Relaxed structures: NbFeSb

In NbFeSb, every Nb atom was replaced by V or Ta. Each began in the structure of NbFeSb, and the atoms and the lattice relaxed within its symmetry.

NbFeSb (F-43m), relaxed in WC (SIESTA):
{"group": "F-43m", "cell": {"a": 5.92}, "sites": [["Fe", "4c", 0.25, 0.25, 0.25], ["Nb", "4a", 0, 0, 0], ["Sb", "4b", 0, 0, 0.5]]}

VFeSb (F-43m), relaxed in WC (SIESTA):
{"group": "F-43m", "cell": {"a": 5.754}, "sites": [["Fe", "4c", 0.25, 0.25, 0.25], ["Sb", "4b", 0, 0, 0.5], ["V", "4a", 0, 0, 0]]}

VFeSb (F-43m), held on the lattice of NbFeSb, spin-polarized, relaxed in r2SCAN (VASP):
{"group": "F-43m", "cell": {"a": 5.924}, "sites": [["Fe", "4c", 0.25, 0.25, 0.25], ["Sb", "4b", 0, 0, 0.5], ["V", "4a", 0, 0, 0]]}

VFeSb (F-43m), held on the lattice of NbFeSb, spin-polarized, relaxed in WC (SIESTA):
{"group": "F-43m", "cell": {"a": 5.92}, "sites": [["Fe", "4c", 0.25, 0.25, 0.25], ["Sb", "4b", 0, 0, 0.5], ["V", "4a", 0, 0, 0]]}
